Relaxed structures: LiPt

The outermost plane of Li on both faces of a (11-20) film of LiPt was replaced by Ag, In or Au. The film has 12 atoms in its cell. They relaxed, at the in-plane lattice that an earlier step gave it.

A (11-20) film of LiPt, about 8 Å thick, relaxed in PBE (GPAW):
12
Lattice="4.2385 0 0 0 4.7701 0 0 0 19.884" pbc="T T F"
Li 2.119 2.294 6.119
Pt 0 3.96 6.606
Li 2.119 0.005 7.714
Pt 0 1.616 7.887
Li 2.119 2.41 9.192
Pt 0 4.026 9.244
Pt 0 1.641 10.64
Li 2.119 0.025 10.692
Pt 0 4.001 11.997
Li 2.119 2.39 12.17
Pt 0 1.575 13.278
Li 2.119 4.68 13.765

A (11-20) film of LiPt, about 8 Å thick, with Ag for the outermost Li, relaxed in PBE (GPAW):
12
Lattice="4.2385 0 0 0 4.7701 0 0 0 20.625" pbc="T T F"
Ag 2.119 2.2 6.521
Pt 0 4.001 6.971
Li 2.119 0.007 8.059
Pt 0 1.625 8.303
Li 2.119 2.432 9.535
Pt 0 4.045 9.61
Pt 0 1.66 11.015
Li 2.119 0.047 11.09
Pt 0 4.01 12.322
Li 2.119 2.392 12.566
Pt 0 1.616 13.654
Ag 2.119 4.585 14.104

A (11-20) film of LiPt, about 8 Å thick, with In for the outermost Li, relaxed in PBE (GPAW):
12
Lattice="4.2385 0 0 0 4.7701 0 0 0 20.625" pbc="T T F"
In 2.119 2.307 6.298
Pt 0 3.962 6.917
Li 2.119 0.004 8.163
Pt 0 1.607 8.176
Li 2.119 2.413 9.557
Pt 0 4.017 9.677
Pt 0 1.632 10.948
Li 2.119 0.028 11.068
Pt 0 3.992 12.449
Li 2.119 2.389 12.462
Pt 0 1.577 13.708
In 2.119 4.692 14.327

A (11-20) film of LiPt, about 8 Å thick, with Au for the outermost Li, relaxed in PBE (GPAW):
12
Lattice="4.2385 0 0 0 4.7701 0 0 0 20.625" pbc="T T F"
Au 2.119 2.244 6.62
Pt 0 3.986 6.973
Li 2.119 0.017 8.037
Pt 0 1.595 8.317
Li 2.119 2.436 9.51
Pt 0 4.033 9.615
Pt 0 1.648 11.01
Li 2.119 0.051 11.115
Pt 0 3.98 12.308
Li 2.119 2.402 12.588
Pt 0 1.601 13.652
Au 2.119 4.629 14.005
